Relaxed structures: Cs3YBr6

In Cs3YBr6, every Y atom was replaced by Sc, La or Lu. Each began in the structure of Cs3YBr6, and the atoms and the lattice relaxed within its symmetry.

Cs3ScBr6 (Fm-3m), unstable to distortion according to a learned potential, relaxed in r2SCAN (VASP):
{"group": "Fm-3m", "cell": {"a": 12.034}, "sites": [["Br", "24e", 0, 0, 0.22], ["Cs", "4b", 0, 0, 0.5], ["Cs", "8c", 0.25, 0.25, 0.25], ["Sc", "4a", 0, 0, 0]]}

Cs3ScBr6 (Fm-3m), unstable to distortion according to a learned potential, relaxed in PBEsol (VASP):
{"group": "Fm-3m", "cell": {"a": 11.882}, "sites": [["Br", "24e", 0, 0, 0.2207], ["Cs", "4b", 0, 0, 0.5], ["Cs", "8c", 0.25, 0.25, 0.25], ["Sc", "4a", 0, 0, 0]]}

Cs3LaBr6 (Fm-3m), unstable to distortion according to a learned potential, relaxed in r2SCAN (VASP):
{"group": "Fm-3m", "cell": {"a": 12.627}, "sites": [["Br", "24e", 0, 0, 0.2311], ["Cs", "4b", 0, 0, 0.5], ["Cs", "8c", 0.25, 0.25, 0.25], ["La", "4a", 0, 0, 0]]}

Cs3LaBr6 (Fm-3m), held on the lattice of Cs3YBr6, relaxed in r2SCAN (VASP):
{"group": "Fm-3m", "cell": {"a": 12.322}, "sites": [["Br", "24e", 0, 0, 0.2339], ["Cs", "4b", 0, 0, 0.5], ["Cs", "8c", 0.25, 0.25, 0.25], ["La", "4a", 0, 0, 0]]}

Cs3LaBr6 (Fm-3m), held on the lattice of Cs3YBr6, relaxed in PBEsol (VASP):
{"group": "Fm-3m", "cell": {"a": 12.172}, "sites": [["Br", "24e", 0, 0, 0.2345], ["Cs", "4b", 0, 0, 0.5], ["Cs", "8c", 0.25, 0.25, 0.25], ["La", "4a", 0, 0, 0]]}
